Trigonal CoNiAl from first principles

The starting structure is that of Al (Fm-3m), with 1/3 of the Al replaced by Co and 1/3 of the Al replaced by Ni in one ordered arrangement.

How was it computed?
VASP relaxed the cell in PBEsol, with PBE PAW potentials (Al, Co, Ni), a 450 eV cutoff, Gaussian smearing of 0.1 eV. A copy was also relaxed with the machine-learned potential MACE-MPA-0.

Computing times, on virtual CPUs of a shared server
Method | k-points | One run
PBEsol (VASP) | 16×16×6 | 2 min on 1 CPU
MACE-MPA-0 | n/a | under 1 s on 1 CPU
One run is the wall time to compute the 3-atom cell from scratch, at fixed geometry with those k-points, plus any analysis of its bands, orbitals and charges, which differs between methods.

The density of states is a broadened average over interpolated bands, and can be 20% or more from the value at the Fermi level itself. The Fermi velocity is from interpolated bands, which at times puts it 10 to 20% too low. Bulk CoNiAl was computed with parallel spins. At its relaxed geometry under PBEsol, the lower of two antiparallel starts ends within 15 meV per magnetic atom, so the true order is left open.

What does the calculation predict?
Formation energy (eV/atom): PBEsol gives −0.141, MACE-MPA-0 gives −0.160
Spin moment per atom (μB): PBEsol gives 0.40
Volume per atom (Å³): PBEsol gives 11.41, MACE-MPA-0 gives 11.92
Bulk modulus (GPa): MACE-MPA-0 gives 157
Density of states at E_F (states/eV per atom): PBEsol gives 1.07
Highest phonon at Γ (cm⁻¹): MACE-MPA-0 gives 312
Mean Fermi velocity (10⁵ m/s): PBEsol gives 2.1

It has no band gap in PBEsol, and the states at the Fermi level are mainly Co d and Ni d.

What is known of its stability?
At 0 K, local-orbital PBE in the program SIESTA finds no imaginary vibration at the zone centre.

Where are the atoms?
The crystal is trigonal (P3m1). Its primitive cell in extended XYZ format, in Å:
3
Lattice="2.5999 0 0 -1.2999 2.2516 0 0 0 5.8453" pbc="T T T"
Al 0 1.501 3.896
Co 0 0 0.001
Ni 1.3 0.751 1.949